Computed properties of V2PdAl2 (I4/mmm)

V2PdAl2 was modelled from V2NiAl2 (I4/mmm) by replacing Ni by Pd.

Method
Structure relaxed by r2SCAN in our DFT code. Also run on that structure: PBEsol+SOC (VASP). Relaxed separately: the hybrid HSE06 (our DFT code) and PBEsol (our DFT code).

Computing times, on virtual CPUs of a shared AMD EPYC server
Method | k-points | One run
r2SCAN (our DFT code) | 11×11×11 | 46 s on 1 CPU
PBEsol (our DFT code) | 11×11×11 | 26 s on 1 CPU
PBEsol+SOC (VASP) | 11×11×11 | not given
r2SCAN (our DFT code, second run) | 11×11×11 | 29 s on 1 CPU
HSE06 (our DFT code) | 9×9×9 | 42 s on 4 CPUs
RPA@r2SCAN (VASP) | n/a | not given
One run is the wall time to compute the 5-atom cell from scratch, at fixed geometry with those k-points, plus any analysis of its bands, orbitals and charges, which differs between methods. The RPA's time for a cell covers about twenty starts of its program, on the primitive cell and several k-meshes, which count as one run.

HSE06 tends to make a metal's bands too wide and its moments too large, so a GGA is often nearer to measurement. The density of states is a broadened average over interpolated bands, and can be 20% or more from the value at the Fermi level itself.

Structure
The crystal is tetragonal (I4/mmm). Its primitive cell in POSCAR format:
V2PdAl2
1.0
0 -3.1049 0
-3.1049 0 0
1.5524 -1.5524 -7.2964
Al V Pd
2 2 1
Direct
0.3977 0.6023 0.2046
0.6023 0.3977 0.7954
0.2127 0.7873 0.5746
0.7873 0.2127 0.4254
0 0 0

Stability
At 0 K, r2SCAN finds no imaginary vibration at the zone centre. The RPA's numerical error is about 5 meV per atom in a crystal with a clear gap and 15 in one without, or at times three times that, so it doesn't resolve smaller differences. In RPA@r2SCAN (VASP), at the r2SCAN geometry, this crystal's formation energy from the elements is −0.502 eV/atom.

Properties
Property | r2SCAN | HSE06 | PBEsol | PBEsol+SOC
Formation energy (eV/atom) | −0.525 | −0.623 | −0.499 | n/a
Volume per atom (Å³) | 14.07 | 13.97 | 13.89 | n/a
Bulk modulus (GPa) | n/a | 168 | 165 | n/a
Density of states at E_F (states/eV per atom) | 0.50 | 0.34 | 0.54 | 0.56
Shear modulus (GPa) | n/a | 100 | 90 | n/a
Debye temperature from elasticity (K) | n/a | 549 | 522 | n/a
Highest phonon at Γ (cm⁻¹) | 357 | 374 | 356 | n/a

It has no band gap in r2SCAN, and the states at the Fermi level are mainly V d. It has none in HSE06 either.